Trigonal Rb4ZnP2 from first principles

Rb4ZnP2 was derived from K4ZnP2 (R-3m) by replacing K by Rb.

VASP relaxed the cell in PBEsol, with PBE PAW potentials (P, Zn, Rb_sv), a 450 eV cutoff, Gaussian smearing of 0.02 eV. That geometry also served for the hybrid B3LYP (Quantum ESPRESSO). A copy was also relaxed with the machine-learned potential PET-MAD-S 1.6.

Computing times, on virtual CPUs of a shared Intel Xeon server
Method | k-points | One run
PBEsol (VASP) | 6×6×6 | not given
rSCAN (GPAW) | 6×6×6 | 32 min on 2 CPUs
B3LYP (Quantum ESPRESSO) | 3×3×3 | not given
PET-MAD-S 1.6 | n/a | under 1 s on 1 CPU
One run is the wall time to compute the 7-atom cell from scratch, at fixed geometry with those k-points, plus any analysis of its bands, orbitals and charges, which differs between methods.

The formation energy's elemental references include orthorhombic P.

The crystal is trigonal (R-3m). Its primitive cell in JSON:
{"lattice_angstrom": [[2.9105, 5.0412, 0.0], [-2.9105, 5.0412, 0.0], [0.0, -3.3608, 8.8577]], "species": ["P", "P", "Rb", "Rb", "Rb", "Rb", "Zn"], "fractional": [[0.0828, 0.0828, 0.2485], [0.9172, 0.9172, 0.7515], [0.2086, 0.2086, 0.6258], [0.7914, 0.7914, 0.3742], [0.3814, 0.3814, 0.1442], [0.6186, 0.6186, 0.8558], [0.0, 0.0, 0.0]]}

At 0 K, PBEsol finds no imaginary vibration at the zone centre.

Property | Method and value
Band gap (eV) | PBEsol gives 0.77, B3LYP gives 1.86
Formation energy (eV/atom) | PBEsol gives −0.353, PET-MAD-S 1.6 gives −0.504
Volume per atom (Å³) | PBEsol gives 37.13, PET-MAD-S 1.6 gives 38.29
Bulk modulus (GPa) | PBEsol gives 16, PET-MAD-S 1.6 gives 16
Harmonic-mean electron mass (m_e) | PBEsol gives 0.261
Harmonic-mean hole mass (m_e) | PBEsol gives 1.76

In PBEsol the gap is indirect; the valence edge is mainly P p; the conduction edge is mainly P s and Rb s.